Tetragonal ZrTi2CuN from first principles

This crystal was modelled from ZrTi2AgN (P4/mmm) by replacing Ag by Cu.

How was it computed?
We optimised the atoms and lattice with plane-wave r2SCAN in our DFT code, keeping the symmetry. For comparison we relaxed it with the hybrid HSE06 (our DFT code) and PBEsol (our DFT code).

Computing times, on virtual CPUs of a shared AMD EPYC server
Method | k-points | One run
r2SCAN (our DFT code) | 9×9×9 | 27 s on 1 CPU
r2SCAN (VASP) | 9×9×9 | not given
PBEsol (our DFT code) | 9×9×9 | 18 s on 1 CPU
mBEEF (VASP) | 9×9×9 | not given
r2SCAN+SOC (our DFT code) | 9×9×9 | 56 s on 1 CPU
HSEsol+SOC (our DFT code) | 7×7×7 | 83 s on 8 CPUs
HSE06 (our DFT code) | 7×7×7 | 33 s on 2 CPUs
RPA@r2SCAN (VASP) | n/a | not given
PBEsol+DMFT (w2dynamics) | 14×14×12 | not given
One run is the wall time to compute the 5-atom cell from scratch, at fixed geometry with those k-points, plus any analysis of its bands, orbitals and charges, which differs between methods. The RPA's time for a cell covers about twenty starts of its program, on the primitive cell and several k-meshes, which count as one run. DMFT's k-points and times are for primitive cells, which can have fewer atoms, and one run covers its bands and all the iterations of its loop.

HSE06 tends to make a metal's bands too wide and its moments too large, so a GGA is often nearer to measurement. The density of states is a broadened average over interpolated bands, and can be 20% or more from the value at the Fermi level itself.

Where are the atoms?
The crystal is tetragonal (P4/mmm). Its primitive cell in JSON:
{"lattice_angstrom": [[2.883, 0.0, 2.883], [2.883, 0.0, -2.883], [0.0, 4.4034, 0.0]], "species": ["N", "Ti", "Ti", "Zr", "Cu"], "fractional": [[0.0, 0.0, 0.5], [0.0, 0.5, 0.5], [0.5, 0.0, 0.5], [0.0, 0.0, 0.0], [0.5, 0.5, 0.0]]}

What is known of its stability?
At 0 K, r2SCAN finds no imaginary vibration at the zone centre, though the machine-learned potential PET-OMAD-S finds it unstable, with imaginary vibration in a supercell of 40 atoms (down to 97i cm⁻¹). The RPA's numerical error is about 5 meV per atom in a crystal with a clear gap and 15 in one without, or at times three times that, so it doesn't resolve smaller differences. In RPA@r2SCAN (VASP), at the r2SCAN geometry, this crystal's formation energy from the elements is −0.771 eV/atom.

What does the calculation predict?
Formation energy (eV/atom): r2SCAN gives −0.856, HSE06 gives −0.811, PBEsol gives −0.855
Volume per atom (Å³): r2SCAN gives 14.64, HSE06 gives 14.54, PBEsol gives 14.32
Bulk modulus (GPa): HSE06 gives 175, PBEsol gives 174
Density of states at E_F (states/eV per atom): r2SCAN gives 0.71, HSE06 gives 0.41, PBEsol gives 0.79
Shear modulus (GPa): HSE06 gives 106, PBEsol gives 93
Debye temperature from elasticity (K): HSE06 gives 567, PBEsol gives 532

It has no band gap in r2SCAN, and the states at the Fermi level are mainly Ti d. It has none in HSEsol+SOC or HSE06 either. Dynamical mean-field theory (PBEsol+DMFT in w2dynamics; U = 4.6 eV and J = 0.57 eV on Ti d; a static U of 6 eV on N p) describes the paramagnet at 600 K. Such results depend on U and J, and some true Mott insulators stay metals. The paramagnet is a Fermi liquid. It has a mass enhancement of 1.3 and no large unscreened d moment.